Orthorhombic TaNbAg3 from first principles

TaNbAg3 was modelled from Nb2Au3 (I4/mmm) by replacing 50% of the Nb by Ta in an ordered pattern, then replacing Au by Ag.

How was it computed?
r2SCAN: meta-GGA DFT, gave the structure
HSE12s: hybrid DFT, relaxed for itself
PBEsol: plane-wave DFT, relaxed for itself
PET-OMAD-S: machine-learned potential, relaxed for itself

Computing times, on virtual CPUs of a shared AMD EPYC server
Method | k-points | One run
r2SCAN | 8×8×8 | 2.7 min on 1 CPU
PBEsol | 8×8×8 | 90 s on 1 CPU
HSE12s | 8×8×8 | 1.9 min on 16 CPUs
PET-OMAD-S | n/a | under 1 s on 1 CPU
One run is the wall time to compute the 10-atom cell from scratch, at fixed geometry with those k-points, plus any analysis of its bands, orbitals and charges, which differs between methods.

HSE12s tends to make a metal's bands too wide and its moments too large, so a GGA is often nearer to measurement. HSE12s is a refit of the screened hybrid HSE06, with more exact exchange of half the range. The density of states is a broadened average over interpolated bands, and can be 20% or more from the value at the Fermi level itself.

Where are the atoms?
The crystal is orthorhombic (Cmcm). Its primitive cell in POSCAR format:
TaNbAg3
1.0
2.8278 2.8278 0
2.8247 -2.8247 0
-1.4139 -1.4139 -10.815
Ta Nb Ag
2 2 6
Direct
0.5999 0 0.1998
0.9001 0.5 0.8002
0.1005 0.5 0.201
0.3995 0 0.799
0 0 0.0001
0.5 0.5 0.9999
0.7994 0 0.5989
0.2993 0.5 0.5986
0.7006 0.5 0.4011
0.2007 0 0.4014

What does the calculation predict?
Property | r2SCAN | HSE12s | PBEsol | PET-OMAD-S
Formation energy (eV/atom) | 0.296 | n/a | 0.233 | 0.223
Volume per atom (Å³) | 17.28 | 17.46 | 16.80 | 16.81
Bulk modulus (GPa) | n/a | n/a | 160 | 146
Density of states at E_F (states/eV per atom) | 0.80 | 0.66 | 0.84 | n/a
Shear modulus (GPa) | n/a | n/a | 38 | 31
Debye temperature from elasticity (K) | n/a | n/a | 237 | 215
Highest phonon at Γ (cm⁻¹) | 198 | n/a | 205 | 200

It has no band gap in r2SCAN, and the states at the Fermi level are mainly Nb d and Ta d. It has none in HSE12s either.

What is known of its stability?
At 0 K, r2SCAN finds no imaginary vibration at the zone centre. In r2SCAN it is unstable against its elements.